Computed properties of Mg6Ni2Ag (P-3m1)

This crystal was modelled from Mg6Ir2Ag (P-3m1) by replacing Ir by Ni.

How was it computed?
r2SCAN: meta-GGA DFT (our DFT code), gave the structure
HSE12s: hybrid DFT (our DFT code), relaxed for itself
PBEsol: plane-wave DFT (our DFT code), relaxed for itself
MACE-MPA-0: machine-learned potential, relaxed for itself

Computing times, on virtual CPUs of a shared AMD EPYC server
Method | k-points | One run
r2SCAN (our DFT code) | 8×8×4 | 39 s on 1 CPU
PBEsol (our DFT code) | 8×8×4 | 27 s on 1 CPU
MS2 (VASP) | 8×8×4 | not given
HSE12s (our DFT code) | 8×8×4 | 1.7 min on 6 CPUs
MACE-MPA-0 | n/a | under 1 s on 1 CPU
PBEsol+DMFT (w2dynamics) | 10×10×4 | not given
One run is the wall time to compute the 9-atom cell from scratch, at fixed geometry with those k-points, plus any analysis of its bands, orbitals and charges, which differs between methods. DMFT's k-points and times are for primitive cells, which can have fewer atoms, and one run covers its bands and all the iterations of its loop.

r2SCAN: This metal's shear constants change too much with the k-mesh or smearing to give. The properties listed below are for a state with no moment on Ni. HSE12s tends to make a metal's bands too wide and its moments too large, so a GGA is often nearer to measurement. HSE12s is a refit of the screened hybrid HSE06, with more exact exchange of half the range. The density of states is a broadened average over interpolated bands, and can be 20% or more from the value at the Fermi level itself.

Where are the atoms?
The crystal is trigonal (P-3m1). Its primitive cell in extended XYZ format, in Å:
9
Lattice="4.572 0 0 -2.286 3.9595 0 0 0 8.5218" pbc="T T T"
Mg 0 0 2.624
Mg 0 0 5.897
Mg 0 2.64 0.847
Mg 2.286 1.32 7.675
Mg 0 2.64 3.786
Mg 2.286 1.32 4.735
Ag 0 0 0
Ni 0 2.64 6.477
Ni 2.286 1.32 2.045

What does the calculation predict?
Property | r2SCAN | HSE12s | PBEsol | MACE-MPA-0
Formation energy (eV/atom) | −0.035 | n/a | −0.053 | −0.081
Volume per atom (Å³) | 17.14 | 17.40 | 16.98 | 17.65
Bulk modulus (GPa) | 64 | n/a | 64 | 59
Density of states at E_F (states/eV per atom) | 0.45 | 0.35 | 0.46 | n/a
Highest phonon at Γ (cm⁻¹) | n/a | n/a | 321 | 296

It has no band gap in r2SCAN. It has none in HSE12s either. SCAN+rVV10 in the program VASP has no result, as its relaxation didn't settle in 14 steps. Dynamical mean-field theory (PBEsol+DMFT in w2dynamics; U = 8.5 eV and J = 0.93 eV on Ni d) describes the paramagnet at 600 K. Such results depend on U and J. The paramagnet is a Fermi liquid. It has a mass enhancement of 1.1 and no large unscreened d moment.

What is known of its stability?
At 0 K, PBEsol finds no imaginary vibration at the zone centre.